Computed properties of Sc3TlN (Pm-3m)

This crystal was built from Co3InN (Pm-3m) by replacing Co by Sc, then replacing In by Tl.

How was it computed?
VASP relaxed the cell in PBEsol, with PBE PAW potentials (N, Sc_sv, Tl_d), a 520 eV cutoff, Gaussian smearing of 0.1 eV. A copy was also relaxed with the machine-learned potential MACE-MPA-0 and PBE (GPAW).

Computing times, on virtual CPUs of a shared server
Method | k-points | One run
PBEsol (VASP) | 8×8×8 | not given
PBE (GPAW) | 8×8×8 | 5.6 min on 2 CPUs
MACE-MPA-0 | n/a | under 1 s on 1 CPU
One run is the wall time to compute the 5-atom cell from scratch, at fixed geometry with those k-points, plus any analysis of its bands, orbitals and charges, which differs between methods.

The density of states is a broadened average over interpolated bands, and can be 20% or more from the value at the Fermi level itself.

Where are the atoms?
data_Sc3TlN
_symmetry_space_group_name_H-M 'Pm-3m'
_symmetry_Int_Tables_number 221
_cell_length_a 4.42
_cell_length_b 4.42
_cell_length_c 4.42
_cell_angle_alpha 90
_cell_angle_beta 90
_cell_angle_gamma 90
loop_
_atom_site_label
_atom_site_fract_x
_atom_site_fract_y
_atom_site_fract_z
N1 0.5 0.5 0.5
Sc1 0 0.5 0.5
Tl1 0 0 0

What is known of its stability?
At 0 K, local-orbital PBE in the program CP2K finds no imaginary vibration at the zone centre.

What does the calculation predict?
Property | Method and value
Formation energy (eV/atom) | PBEsol gives −1.197, MACE-MPA-0 gives −1.080
Volume per atom (Å³) | PBEsol gives 17.27, MACE-MPA-0 gives 18.07, PBE gives 17.82
Bulk modulus (GPa) | PBEsol gives 116, MACE-MPA-0 gives 101
Density of states at E_F (states/eV per atom) | PBEsol gives 0.45, PBE gives 0.48
Shear modulus (GPa) | PBEsol gives 88, MACE-MPA-0 gives 78
Debye temperature from elasticity (K) | PBEsol gives 457, MACE-MPA-0 gives 434
Highest phonon at Γ (cm⁻¹) | MACE-MPA-0 gives 370

It has no band gap in PBEsol, and the states at the Fermi level are mainly Sc d.